Relaxed structures: Sb2STe2

In Sb2STe2, every Sb atom was replaced by Sc or Bi. Each began in the structure of Sb2STe2, and the atoms and the lattice relaxed within its symmetry.

Sb2STe2 (Cm), unstable to distortion according to a learned potential, relaxed in LDA (SIESTA):
{"group": "Cm", "cell": {"a": 14.807, "b": 4.117, "c": 9.188, "beta": 95.37}, "sites": [["S", "2a", 0.0605, 0.5, 0.3667], ["S", "2a", 0.1485, 0.5, 0.9806], ["Sb", "2a", 0.0314, 0, 0.8136], ["Sb", "2a", 0.2182, 0, 0.1829], ["Sb", "2a", 0.2696, 0.5, 0.795], ["Sb", "2a", 0.4861, 0.5, 0.2252], ["Te", "2a", 0.1671, 0, 0.6119], ["Te", "2a", 0.3172, 0.5, 0.3767], ["Te", "2a", 0.3689, 0, 0.0086], ["Te", "2a", 0.4326, 0, 0.6389]]}

Sc2STe2 (Cm), relaxed in rev-vdW-DF2 (VASP):
{"group": "Cm", "cell": {"a": 14.442, "b": 3.69, "c": 9.937, "beta": 99.25}, "sites": [["S", "2a", 0.0765, 0.5, 0.2739], ["S", "2a", 0.1523, 0.5, 0.9797], ["Sc", "2a", 0.0609, 0, 0.8362], ["Sc", "2a", 0.1947, 0, 0.188], ["Sc", "2a", 0.2908, 0.5, 0.792], ["Sc", "2a", 0.4578, 0.5, 0.2158], ["Te", "2a", 0.1661, 0, 0.6287], ["Te", "2a", 0.3156, 0.5, 0.372], ["Te", "2a", 0.3569, 0, 0.0252], ["Te", "2a", 0.4284, 0, 0.6886]]}

Bi2STe2 (Cm), unstable to distortion according to a learned potential, relaxed in r2SCAN+D3(BJ) (VASP):
{"group": "Cm", "cell": {"a": 15.403, "b": 4.185, "c": 9.838, "beta": 94.68}, "sites": [["Bi", "2a", 0.0296, 0, 0.8104], ["Bi", "2a", 0.2234, 0, 0.1818], ["Bi", "2a", 0.2672, 0.5, 0.8027], ["Bi", "2a", 0.4798, 0.5, 0.226], ["S", "2a", 0.0622, 0.5, 0.3432], ["S", "2a", 0.1507, 0.5, 0.9831], ["Te", "2a", 0.1681, 0, 0.627], ["Te", "2a", 0.3165, 0.5, 0.37], ["Te", "2a", 0.3682, 0, 0.0096], ["Te", "2a", 0.4343, 0, 0.6462]]}

Bi2STe2 (Cm), unstable to distortion according to a learned potential, relaxed in rev-vdW-DF2 (VASP):
{"group": "Cm", "cell": {"a": 15.412, "b": 4.212, "c": 9.614, "beta": 94.68}, "sites": [["Bi", "2a", 0.032, 0, 0.8139], ["Bi", "2a", 0.2208, 0, 0.1853], ["Bi", "2a", 0.2695, 0.5, 0.793], ["Bi", "2a", 0.4802, 0.5, 0.2272], ["S", "2a", 0.0623, 0.5, 0.3537], ["S", "2a", 0.15, 0.5, 0.9815], ["Te", "2a", 0.1674, 0, 0.6156], ["Te", "2a", 0.3161, 0.5, 0.3787], ["Te", "2a", 0.3682, 0, 0.0081], ["Te", "2a", 0.4336, 0, 0.6428]]}

Bi2STe2 (Cm), unstable to distortion according to a learned potential, relaxed in LDA (SIESTA):
{"group": "Cm", "cell": {"a": 15.2, "b": 4.186, "c": 9.267, "beta": 94.77}, "sites": [["Bi", "2a", 0.0336, 0, 0.8174], ["Bi", "2a", 0.2162, 0, 0.1895], ["Bi", "2a", 0.272, 0.5, 0.7845], ["Bi", "2a", 0.4814, 0.5, 0.2255], ["S", "2a", 0.0627, 0.5, 0.3659], ["S", "2a", 0.1486, 0.5, 0.9816], ["Te", "2a", 0.1671, 0, 0.6061], ["Te", "2a", 0.3159, 0.5, 0.3841], ["Te", "2a", 0.3677, 0, 0.0085], ["Te", "2a", 0.4349, 0, 0.637]]}
